Relaxed structures: Mo4Cr4CN7

Biaxial strain was applied to Mo4Cr4CN7 in the (0001) plane. Positive strain is tensile. Indices refer to the conventional cell of the ordered crystal (P3m1). The atoms and the rest of the lattice relaxed, so that the only stress is the imposed one.

Mo4Cr4CN7 (P3m1), -2% biaxial strain in the (0001) plane, relaxed in PBE (doubtful):
{"group": "P3m1", "cell": {"a": 2.729, "c": 22.014}, "sites": [["C", "1a", 0, 0, 0.303], ["Cr", "1b", "1/3", "2/3", 0.1278], ["Cr", "1b", "1/3", "2/3", 0.2445], ["Cr", "1b", "1/3", "2/3", 0.6267], ["Cr", "1b", "1/3", "2/3", 0.8772], ["Mo", "1b", "1/3", "2/3", 0.0025], ["Mo", "1b", "1/3", "2/3", 0.3684], ["Mo", "1b", "1/3", "2/3", 0.5012], ["Mo", "1b", "1/3", "2/3", 0.752], ["N", "1a", 0, 0, 0.4336], ["N", "1a", 0, 0, 0.8199], ["N", "1a", 0, 0, 0.9343], ["N", "1c", "2/3", "1/3", 0.0701], ["N", "1c", "2/3", "1/3", 0.1846], ["N", "1c", "2/3", "1/3", 0.5698], ["N", "1c", "2/3", "1/3", 0.6844]]}

Mo4Cr4CN7 (P3m1), -1% biaxial strain in the (0001) plane, relaxed in PBE (doubtful):
{"group": "P3m1", "cell": {"a": 2.756, "c": 21.898}, "sites": [["C", "1a", 0, 0, 0.3032], ["Cr", "1b", "1/3", "2/3", 0.1278], ["Cr", "1b", "1/3", "2/3", 0.2446], ["Cr", "1b", "1/3", "2/3", 0.6267], ["Cr", "1b", "1/3", "2/3", 0.8771], ["Mo", "1b", "1/3", "2/3", 0.0024], ["Mo", "1b", "1/3", "2/3", 0.3684], ["Mo", "1b", "1/3", "2/3", 0.5014], ["Mo", "1b", "1/3", "2/3", 0.7519], ["N", "1a", 0, 0, 0.4336], ["N", "1a", 0, 0, 0.8196], ["N", "1a", 0, 0, 0.9344], ["N", "1c", "2/3", "1/3", 0.0699], ["N", "1c", "2/3", "1/3", 0.1848], ["N", "1c", "2/3", "1/3", 0.5696], ["N", "1c", "2/3", "1/3", 0.6845]]}

Mo4Cr4CN7 (P3m1), +1% biaxial strain in the (0001) plane, relaxed in PBE (doubtful):
{"group": "P3m1", "cell": {"a": 2.812, "c": 21.675}, "sites": [["C", "1a", 0, 0, 0.3036], ["Cr", "1b", "1/3", "2/3", 0.1276], ["Cr", "1b", "1/3", "2/3", 0.2445], ["Cr", "1b", "1/3", "2/3", 0.6267], ["Cr", "1b", "1/3", "2/3", 0.8771], ["Mo", "1b", "1/3", "2/3", 0.0023], ["Mo", "1b", "1/3", "2/3", 0.3685], ["Mo", "1b", "1/3", "2/3", 0.5016], ["Mo", "1b", "1/3", "2/3", 0.7519], ["N", "1a", 0, 0, 0.4337], ["N", "1a", 0, 0, 0.8193], ["N", "1a", 0, 0, 0.9348], ["N", "1c", "2/3", "1/3", 0.0694], ["N", "1c", "2/3", "1/3", 0.185], ["N", "1c", "2/3", "1/3", 0.5693], ["N", "1c", "2/3", "1/3", 0.6848]]}

Mo4Cr4CN7 (P3m1), +2% biaxial strain in the (0001) plane, relaxed in PBE (doubtful):
{"group": "P3m1", "cell": {"a": 2.84, "c": 21.568}, "sites": [["C", "1a", 0, 0, 0.3037], ["Cr", "1b", "1/3", "2/3", 0.1276], ["Cr", "1b", "1/3", "2/3", 0.2445], ["Cr", "1b", "1/3", "2/3", 0.6266], ["Cr", "1b", "1/3", "2/3", 0.8771], ["Mo", "1b", "1/3", "2/3", 0.0022], ["Mo", "1b", "1/3", "2/3", 0.3686], ["Mo", "1b", "1/3", "2/3", 0.5017], ["Mo", "1b", "1/3", "2/3", 0.7519], ["N", "1a", 0, 0, 0.4338], ["N", "1a", 0, 0, 0.8191], ["N", "1a", 0, 0, 0.9349], ["N", "1c", "2/3", "1/3", 0.0691], ["N", "1c", "2/3", "1/3", 0.1851], ["N", "1c", "2/3", "1/3", 0.5691], ["N", "1c", "2/3", "1/3", 0.685]]}

Mo4Cr4CN7 (P3m1), +2% biaxial strain in the (0001) plane, other dimensions held, relaxed in PBE (doubtful):
{"group": "P3m1", "cell": {"a": 2.84, "c": 21.785}, "sites": [["C", "1a", 0, 0, 0.3039], ["Cr", "1b", "1/3", "2/3", 0.1277], ["Cr", "1b", "1/3", "2/3", 0.2447], ["Cr", "1b", "1/3", "2/3", 0.6266], ["Cr", "1b", "1/3", "2/3", 0.8771], ["Mo", "1b", "1/3", "2/3", 0.0022], ["Mo", "1b", "1/3", "2/3", 0.3686], ["Mo", "1b", "1/3", "2/3", 0.5016], ["Mo", "1b", "1/3", "2/3", 0.7519], ["N", "1a", 0, 0, 0.4337], ["N", "1a", 0, 0, 0.819], ["N", "1a", 0, 0, 0.9348], ["N", "1c", "2/3", "1/3", 0.0691], ["N", "1c", "2/3", "1/3", 0.185], ["N", "1c", "2/3", "1/3", 0.5691], ["N", "1c", "2/3", "1/3", 0.685]]}
